Relaxed structures: KCd2Zn2As3

In KCd2Zn2As3, every Zn atom was replaced by Mg, Ge or Hg. Each began in the structure of KCd2Zn2As3, and the atoms and the lattice relaxed within its symmetry.

KCd2Zn2As3 (R-3m), relaxed in r2SCAN (VASP):
{"group": "R-3m", "cell": {"a": 4.236, "c": 37.849}, "sites": [["As", "3b", 0, 0, 0.5], ["As", "6c", 0, 0, 0.2707], ["Cd", "6c", 0, 0, 0.2], ["K", "3a", 0, 0, 0], ["Zn", "6c", 0, 0, 0.4042]]}

KCd2Zn2As3 (R-3m), relaxed in PBEsol (VASP):
{"group": "R-3m", "cell": {"a": 4.218, "c": 37.287}, "sites": [["As", "3b", 0, 0, 0.5], ["As", "6c", 0, 0, 0.2709], ["Cd", "6c", 0, 0, 0.2], ["K", "3a", 0, 0, 0], ["Zn", "6c", 0, 0, 0.4063]]}

KCd2Zn2As3 (R-3m), relaxed in vdW-DF-cx (SIESTA):
{"group": "R-3m", "cell": {"a": 4.232, "c": 36.563}, "sites": [["As", "3b", 0, 0, 0.5], ["As", "6c", 0, 0, 0.2722], ["Cd", "6c", 0, 0, 0.2003], ["K", "3a", 0, 0, 0], ["Zn", "6c", 0, 0, 0.4082]]}

KCd2Mg2As3 (R-3m), relaxed in r2SCAN (VASP):
{"group": "R-3m", "cell": {"a": 4.45, "c": 36.1}, "sites": [["As", "3b", 0, 0, 0.5], ["As", "6c", 0, 0, 0.2708], ["Cd", "6c", 0, 0, 0.1984], ["K", "3a", 0, 0, 0], ["Mg", "6c", 0, 0, 0.4128]]}

KCd2Mg2As3 (R-3m), relaxed in PBEsol (VASP):
{"group": "R-3m", "cell": {"a": 4.439, "c": 35.619}, "sites": [["As", "3b", 0, 0, 0.5], ["As", "6c", 0, 0, 0.2714], ["Cd", "6c", 0, 0, 0.1982], ["K", "3a", 0, 0, 0], ["Mg", "6c", 0, 0, 0.4137]]}

KCd2Mg2As3 (R-3m), relaxed in vdW-DF-cx (SIESTA):
{"group": "R-3m", "cell": {"a": 4.455, "c": 35.532}, "sites": [["As", "3b", 0, 0, 0.5], ["As", "6c", 0, 0, 0.2719], ["Cd", "6c", 0, 0, 0.1982], ["K", "3a", 0, 0, 0], ["Mg", "6c", 0, 0, 0.4143]]}

KCd2Ge2As3 (R-3m), relaxed in PBEsol (VASP):
{"group": "R-3m", "cell": {"a": 4.594, "c": 33.636}, "sites": [["As", "3b", 0, 0, 0.5], ["As", "6c", 0, 0, 0.27], ["Cd", "6c", 0, 0, 0.1922], ["Ge", "6c", 0, 0, 0.4154], ["K", "3a", 0, 0, 0]]}

KCd2Ge2As3 (R-3m), relaxed in vdW-DF-cx (SIESTA):
{"group": "R-3m", "cell": {"a": 4.683, "c": 32.778}, "sites": [["As", "3b", 0, 0, 0.5], ["As", "6c", 0, 0, 0.2712], ["Cd", "6c", 0, 0, 0.1907], ["Ge", "6c", 0, 0, 0.4142], ["K", "3a", 0, 0, 0]]}

KCd2Hg2As3 (R-3m), unstable to distortion according to a learned potential, relaxed in PBEsol (VASP):
{"group": "R-3m", "cell": {"a": 4.482, "c": 36.175}, "sites": [["As", "3b", 0, 0, 0.5], ["As", "6c", 0, 0, 0.272], ["Cd", "6c", 0, 0, 0.198], ["Hg", "6c", 0, 0, 0.4074], ["K", "3a", 0, 0, 0]]}

KCd2Hg2As3 (R-3m), unstable to distortion according to a learned potential, relaxed in vdW-DF-cx (SIESTA):
{"group": "R-3m", "cell": {"a": 4.477, "c": 35.323}, "sites": [["As", "3b", 0, 0, 0.5], ["As", "6c", 0, 0, 0.2738], ["Cd", "6c", 0, 0, 0.1983], ["Hg", "6c", 0, 0, 0.4074], ["K", "3a", 0, 0, 0]]}
